Relaxed structures: CaNiAgGe

In CaNiAgGe, one Ge atom in 8 was replaced by Si or Ga. All runs used one cell of 32 atoms, in which the atoms and the lattice relaxed.

CaNiAgGe (P4/nmm), relaxed in HSE06:
{"group": "P4/nmm", "origin": 2, "cell": {"a": 4.02, "c": 10.019}, "sites": [["Ag", "2b", 0.25, 0.75, 0.5], ["Ca", "2c", 0.25, 0.25, 0.2423], ["Ge", "2c", 0.25, 0.25, 0.8817], ["Ni", "2a", 0.25, 0.75, 0]]}

Si substituting for Ge in CaNiAgGe (P4/nmm), 1 in 8, relaxed in r2SCAN:
{"group": "I4mm", "cell": {"a": 7.922, "c": 20.124}, "sites": [["Ag", "8d", 0, 0.2499, 0.7501], ["Ag", "8d", 0, 0.25, 0.25], ["Ca", "2a", 0, 0, 0.1226], ["Ca", "2a", 0, 0, 0.6226], ["Ca", "4b", 0, 0.5, 0.1231], ["Ca", "8c", 0.2478, 0.2478, 0.3772], ["Ge", "2a", 0, 0, 0.9379], ["Ge", "4b", 0, 0.5, 0.4375], ["Ge", "8c", 0.2498, 0.2498, 0.0612], ["Ni", "8d", 0, 0.2491, 0.4993], ["Ni", "8d", 0, 0.2505, 0.9995], ["Si", "2a", 0, 0, 0.4461]]}

Si substituting for Ge in CaNiAgGe (P4/nmm), 1 in 8, relaxed in PBEsol:
{"group": "I4mm", "cell": {"a": 7.865, "c": 19.791}, "sites": [["Ag", "8d", 0, 0.2499, 0.7503], ["Ag", "8d", 0, 0.25, 0.2498], ["Ca", "2a", 0, 0, 0.1236], ["Ca", "2a", 0, 0, 0.6236], ["Ca", "4b", 0, 0.5, 0.124], ["Ca", "8c", 0.2472, 0.2472, 0.3763], ["Ge", "2a", 0, 0, 0.9355], ["Ge", "4b", 0, 0.5, 0.4357], ["Ge", "8c", 0.2497, 0.2497, 0.063], ["Ni", "8d", 0, 0.2499, 0.9993], ["Ni", "8d", 0, 0.25, 0.4995], ["Si", "2a", 0, 0, 0.4451]]}

Si substituting for Ge in CaNiAgGe (P4/nmm), 1 in 8, relaxed in HSE06:
{"group": "I4mm", "cell": {"a": 8.047, "c": 19.958}, "sites": [["Ag", "8d", 0, 0.2496, 0.7498], ["Ag", "8d", 0, 0.2501, 0.2507], ["Ca", "2a", 0, 0, 0.1203], ["Ca", "2a", 0, 0, 0.6196], ["Ca", "4b", 0, 0.5, 0.1219], ["Ca", "8c", 0.2477, 0.2477, 0.8796], ["Ge", "2a", 0, 0, 0.9527], ["Ge", "4b", 0, 0.5, 0.4355], ["Ge", "8c", 0.249, 0.249, 0.0583], ["Ni", "8d", 0, 0.2426, 0.4975], ["Ni", "8d", 0, 0.267, 0.0013], ["Si", "2a", 0, 0, 0.4441]]}

Ga substituting for Ge in CaNiAgGe (P4/nmm), 1 in 8, relaxed in r2SCAN:
{"group": "I4mm", "cell": {"a": 7.955, "c": 20.048}, "sites": [["Ag", "8d", 0, 0.2498, 0.7496], ["Ag", "8d", 0, 0.2499, 0.2508], ["Ca", "2a", 0, 0, 0.1223], ["Ca", "2a", 0, 0, 0.622], ["Ca", "4b", 0, 0.5, 0.123], ["Ca", "8c", 0.2487, 0.2487, 0.8772], ["Ga", "2a", 0, 0, 0.4423], ["Ge", "2a", 0, 0, 0.9383], ["Ge", "4b", 0, 0.5, 0.4369], ["Ge", "8c", 0.2496, 0.2496, 0.061], ["Ni", "8d", 0, 0.2504, 0.9993], ["Ni", "8d", 0, 0.2559, 0.5009]]}

Ga substituting for Ge in CaNiAgGe (P4/nmm), 1 in 8, relaxed in PBEsol:
{"group": "I4mm", "cell": {"a": 7.889, "c": 19.724}, "sites": [["Ag", "8d", 0, 0.2497, 0.7495], ["Ag", "8d", 0, 0.25, 0.251], ["Ca", "2a", 0, 0, 0.1237], ["Ca", "2a", 0, 0, 0.6229], ["Ca", "4b", 0, 0.5, 0.1241], ["Ca", "8c", 0.2485, 0.2485, 0.8761], ["Ga", "2a", 0, 0, 0.4398], ["Ge", "2a", 0, 0, 0.9363], ["Ge", "4b", 0, 0.5, 0.4351], ["Ge", "8c", 0.2495, 0.2495, 0.063], ["Ni", "8d", 0, 0.2501, 0.9994], ["Ni", "8d", 0, 0.2556, 0.5008]]}

Ga substituting for Ge in CaNiAgGe (P4/nmm), 1 in 8, relaxed in HSE06:
{"group": "I4mm", "cell": {"a": 8.112, "c": 19.728}, "sites": [["Ag", "8d", 0, 0.2499, 0.2509], ["Ag", "8d", 0, 0.25, 0.7497], ["Ca", "2a", 0, 0, 0.1197], ["Ca", "2a", 0, 0, 0.6199], ["Ca", "4b", 0, 0.5, 0.1208], ["Ca", "8c", 0.2485, 0.2485, 0.8795], ["Ga", "2a", 0, 0, 0.4461], ["Ge", "2a", 0, 0, 0.942], ["Ge", "4b", 0, 0.5, 0.4379], ["Ge", "8c", 0.2497, 0.2497, 0.0583], ["Ni", "8d", 0, 0.2512, 0.9993], ["Ni", "8d", 0, 0.2587, 0.501]]}
